Relaxed structures: Ti3C2

In Ti3C2, every Ti atom was replaced by Zr, Nb or Mo. Each began in the structure of Ti3C2, and the atoms and the lattice relaxed within its symmetry.

Ti3C2 (C2/m), relaxed in r2SCAN:
{"group": "C2/m", "cell": {"a": 5.31, "b": 9.179, "c": 5.288, "beta": 109.81}, "sites": [["C", "2a", 0, 0, 0], ["C", "2d", 0, 0.5, 0.5], ["C", "4g", 0, 0.3325, 0], ["Ti", "4i", 0.2342, 0.5, 0.2428], ["Ti", "8j", 0.2476, 0.3402, 0.7667]]}

Ti3C2 (C2/m), relaxed in PBEsol:
{"group": "C2/m", "cell": {"a": 5.266, "b": 9.107, "c": 5.245, "beta": 109.77}, "sites": [["C", "2a", 0, 0, 0], ["C", "2d", 0, 0.5, 0.5], ["C", "4g", 0, 0.3325, 0], ["Ti", "4i", 0.2353, 0.5, 0.2427], ["Ti", "8j", 0.248, 0.3397, 0.7656]]}

Zr3C2 (C2/m), relaxed in PBEsol:
{"group": "C2/m", "cell": {"a": 5.728, "b": 9.905, "c": 5.73, "beta": 109.72}, "sites": [["C", "2a", 0, 0, 0], ["C", "2d", 0, 0.5, 0.5], ["C", "4g", 0, 0.3343, 0], ["Zr", "4i", 0.2365, 0.5, 0.2435], ["Zr", "8j", 0.2478, 0.3393, 0.765]]}

Nb3C2 (C2/m), relaxed in PBEsol:
{"group": "C2/m", "cell": {"a": 5.42, "b": 9.351, "c": 5.396, "beta": 109.88}, "sites": [["C", "2a", 0, 0, 0], ["C", "2d", 0, 0.5, 0.5], ["C", "4g", 0, 0.3367, 0], ["Nb", "4i", 0.2387, 0.5, 0.2499], ["Nb", "8j", 0.2491, 0.3381, 0.7609]]}

Mo3C2 (C2/m), relaxed in r2SCAN:
{"group": "C2/m", "cell": {"a": 5.209, "b": 9.004, "c": 5.238, "beta": 109.59}, "sites": [["C", "2a", 0, 0, 0], ["C", "2d", 0, 0.5, 0.5], ["C", "4g", 0, 0.3387, 0], ["Mo", "4i", 0.2427, 0, 0.7407], ["Mo", "8j", 0.2447, 0.333, 0.7447]]}

Mo3C2 (C2/m), relaxed in PBEsol:
{"group": "C2/m", "cell": {"a": 5.195, "b": 8.973, "c": 5.198, "beta": 109.68}, "sites": [["C", "2a", 0, 0, 0], ["C", "2d", 0, 0.5, 0.5], ["C", "4g", 0, 0.3384, 0], ["Mo", "4i", 0.2457, 0, 0.7433], ["Mo", "8j", 0.2455, 0.334, 0.7488]]}

Zr3C2 (C2/m), held on the lattice of Ti3C2, relaxed in r2SCAN:
{"group": "C2/m", "cell": {"a": 5.31, "b": 9.179, "c": 5.288, "beta": 109.81}, "sites": [["C", "2a", 0, 0, 0], ["C", "2d", 0, 0.5, 0.5], ["C", "4g", 0, 0.3368, 0], ["Zr", "4i", 0.2481, 0, 0.7455], ["Zr", "8j", 0.2483, 0.3337, 0.752]]}

Zr3C2 (C2/m), held on the lattice of Ti3C2, relaxed in PBEsol:
{"group": "C2/m", "cell": {"a": 5.266, "b": 9.107, "c": 5.245, "beta": 109.77}, "sites": [["C", "2a", 0, 0, 0], ["C", "2d", 0, 0.5, 0.5], ["C", "4g", 0, 0.3373, 0], ["Zr", "4i", 0.2471, 0, 0.7451], ["Zr", "8j", 0.2488, 0.3334, 0.7512]]}
